Relaxed structures: TiGa

In TiGa, every Ga atom was replaced by Al or Cu. Each began in the structure of TiGa, and the atoms and the lattice relaxed within its symmetry.

TiGa (P4/mmm), relaxed in LDA (VASP):
{"group": "P4/mmm", "cell": {"a": 2.749, "c": 3.87}, "sites": [["Ga", "1a", 0, 0, 0], ["Ti", "1d", 0.5, 0.5, 0.5]]}

TiCu (P4/mmm), held on the lattice of TiGa, spin-polarized, relaxed in PBEsol (our DFT code):
{"group": "P4/mmm", "cell": {"a": 2.78, "c": 3.907}, "sites": [["Cu", "1a", 0, 0, 0], ["Ti", "1d", 0.5, 0.5, 0.5]]}

TiCu (P4/mmm), held on the lattice of TiGa, spin-polarized, relaxed in LDA (VASP):
{"group": "P4/mmm", "cell": {"a": 2.749, "c": 3.87}, "sites": [["Cu", "1a", 0, 0, 0], ["Ti", "1d", 0.5, 0.5, 0.5]]}

TiCu (P4/mmm), held on the lattice of TiGa, spin-polarized, relaxed in r2SCAN (our DFT code) (doubtful):
{"group": "P4/mmm", "cell": {"a": 2.798, "c": 3.942}, "sites": [["Cu", "1a", 0, 0, 0], ["Ti", "1d", 0.5, 0.5, 0.5]]}
